Relaxed structures: TiS2

In TiS2, one Ti atom in 16 was replaced by Ca, Ge or Ir. All runs used one cell of 48 atoms, in which the atoms and the lattice relaxed.

TiS2 (Fd-3m), relaxed in r2SCAN+SOC:
{"group": "Fd-3m", "origin": 2, "cell": {"a": 9.81}, "sites": [["S", "32e", 0.0026, 0.0026, 0.2474], ["Ti", "16c", 0, 0, 0]]}

Ca substituting for Ti in TiS2 (Fd-3m), 1 in 16, relaxed in r2SCAN:
{"group": "R-3m", "cell": {"a": 13.853, "c": 17.547}, "sites": [["Ca", "3a", 0, 0, 0], ["S", "6c", 0, 0, 0.2541], ["S", "18h", 0.0046, 0.5023, 0.7571], ["S", "18h", 0.0855, 0.1711, 0.4195], ["S", "18h", 0.0862, 0.1724, 0.8977], ["S", "36i", 0.0048, 0.256, 0.2521], ["Ti", "9e", 0, 0.5, 0], ["Ti", "18g", 0, 0.2513, 0.5], ["Ti", "18h", 0.0815, 0.163, 0.1721]]}

Ca substituting for Ti in TiS2 (Fd-3m), 1 in 16, relaxed in PBEsol:
{"group": "R-3m", "cell": {"a": 13.59, "c": 17.225}, "sites": [["Ca", "3a", 0, 0, 0], ["S", "6c", 0, 0, 0.2564], ["S", "18h", 0.0049, 0.5025, 0.7547], ["S", "18h", 0.0838, 0.1676, 0.4184], ["S", "18h", 0.088, 0.176, 0.8982], ["S", "36i", 0.0014, 0.2548, 0.2528], ["Ti", "9e", 0, 0.5, 0], ["Ti", "18g", 0, 0.2508, 0.5], ["Ti", "18h", 0.0819, 0.1637, 0.1725]]}

Ca substituting for Ti in TiS2 (Fd-3m), 1 in 16, relaxed in r2SCAN+SOC:
{"group": "R-3m", "cell": {"a": 13.857, "c": 17.539}, "sites": [["Ca", "3a", 0, 0, 0], ["S", "6c", 0, 0, 0.2542], ["S", "18h", 0.0046, 0.5023, 0.7571], ["S", "18h", 0.0855, 0.171, 0.4194], ["S", "18h", 0.0862, 0.1723, 0.8976], ["S", "36i", 0.0049, 0.2561, 0.252], ["Ti", "9e", 0, 0.5, 0], ["Ti", "18g", 0, 0.2512, 0.5], ["Ti", "18h", 0.0815, 0.163, 0.1721]]}

Ge substituting for Ti in TiS2 (Fd-3m), 1 in 16, relaxed in r2SCAN:
{"group": "R-3m", "cell": {"a": 13.849, "c": 17.084}, "sites": [["Ge", "3a", 0, 0, 0], ["S", "6c", 0, 0, 0.2496], ["S", "18h", 0.0005, 0.5003, 0.7536], ["S", "18h", 0.0802, 0.1605, 0.9155], ["S", "18h", 0.0851, 0.1701, 0.4175], ["S", "36i", 0.0028, 0.2519, 0.2496], ["Ti", "9e", 0, 0.5, 0], ["Ti", "18g", 0, 0.2495, 0.5], ["Ti", "18h", 0.0837, 0.1673, 0.1697]]}

Ge substituting for Ti in TiS2 (Fd-3m), 1 in 16, relaxed in PBEsol:
{"group": "R-3m", "cell": {"a": 13.596, "c": 16.773}, "sites": [["Ge", "3a", 0, 0, 0], ["S", "6c", 0, 0, 0.2533], ["S", "18h", 0.0015, 0.5007, 0.7515], ["S", "18h", 0.0821, 0.1643, 0.9144], ["S", "18h", 0.0834, 0.1667, 0.4169], ["S", "36i", 0.0007, 0.2514, 0.749], ["Ti", "9e", 0, 0.5, 0], ["Ti", "18g", 0, 0.2497, 0.5], ["Ti", "18h", 0.0836, 0.1672, 0.1708]]}

Ge substituting for Ti in TiS2 (Fd-3m), 1 in 16, relaxed in r2SCAN+SOC:
{"group": "R-3m", "cell": {"a": 13.859, "c": 17.066}, "sites": [["Ge", "3a", 0, 0, 0], ["S", "6c", 0, 0, 0.2496], ["S", "18h", 0.0005, 0.5003, 0.7536], ["S", "18h", 0.0803, 0.1605, 0.9155], ["S", "18h", 0.0851, 0.1701, 0.4175], ["S", "36i", 0.0029, 0.2519, 0.2496], ["Ti", "9e", 0, 0.5, 0], ["Ti", "18g", 0, 0.2495, 0.5], ["Ti", "18h", 0.0837, 0.1673, 0.1696]]}

Ir substituting for Ti in TiS2 (Fd-3m), 1 in 16, relaxed in r2SCAN:
{"group": "R3m", "cell": {"a": 13.884, "c": 16.824}, "sites": [["Ir", "3a", 0, 0, 0.3893], ["S", "3a", 0, 0, 0.1277], ["S", "3a", 0, 0, 0.6182], ["S", "9b", 0.0014, 0.5007, 0.6228], ["S", "9b", 0.0777, 0.1555, 0.2979], ["S", "9b", 0.0847, 0.1694, 0.7926], ["S", "9b", 0.1671, 0.3343, 0.4582], ["S", "9b", 0.1707, 0.0854, 0.9574], ["S", "9b", 0.173, 0.0865, 0.4599], ["S", "18c", 0.0039, 0.2516, 0.6238], ["S", "18c", 0.0858, 0.4169, 0.7938], ["Ti", "9b", 0.0015, 0.5008, 0.3686], ["Ti", "9b", 0.0809, 0.1617, 0.5333], ["Ti", "9b", 0.1668, 0.0834, 0.2093], ["Ti", "18c", 0.0015, 0.252, 0.8727]]}

Ir substituting for Ti in TiS2 (Fd-3m), 1 in 16, relaxed in PBEsol:
{"group": "R3m", "cell": {"a": 13.631, "c": 16.5}, "sites": [["Ir", "3a", 0, 0, 0.3939], ["S", "3a", 0, 0, 0.1239], ["S", "3a", 0, 0, 0.622], ["S", "9b", 0.0011, 0.5005, 0.6246], ["S", "9b", 0.0776, 0.1552, 0.2997], ["S", "9b", 0.0829, 0.1658, 0.7917], ["S", "9b", 0.1667, 0.3334, 0.4556], ["S", "9b", 0.1676, 0.0838, 0.958], ["S", "9b", 0.1784, 0.0892, 0.4608], ["S", "18c", 0.0002, 0.2501, 0.6248], ["S", "18c", 0.0016, 0.2496, 0.1259], ["Ti", "9b", 0.0022, 0.5011, 0.3681], ["Ti", "9b", 0.0806, 0.1611, 0.534], ["Ti", "9b", 0.1676, 0.0838, 0.2072], ["Ti", "18c", 0.0013, 0.2518, 0.8724]]}

Ir substituting for Ti in TiS2 (Fd-3m), 1 in 16, relaxed in r2SCAN+SOC:
{"group": "R3m", "cell": {"a": 13.883, "c": 16.833}, "sites": [["Ir", "3a", 0, 0, 0.3887], ["S", "3a", 0, 0, 0.1278], ["S", "3a", 0, 0, 0.6182], ["S", "9b", 0.0014, 0.5007, 0.6228], ["S", "9b", 0.0779, 0.1558, 0.2977], ["S", "9b", 0.0847, 0.1694, 0.7927], ["S", "9b", 0.1671, 0.3343, 0.4582], ["S", "9b", 0.1707, 0.0854, 0.9575], ["S", "9b", 0.1727, 0.0863, 0.4598], ["S", "18c", 0.0039, 0.2516, 0.6238], ["S", "18c", 0.0858, 0.4168, 0.7938], ["Ti", "9b", 0.0015, 0.5007, 0.3687], ["Ti", "9b", 0.081, 0.162, 0.5335], ["Ti", "9b", 0.1668, 0.0834, 0.2093], ["Ti", "18c", 0.0015, 0.252, 0.8727]]}
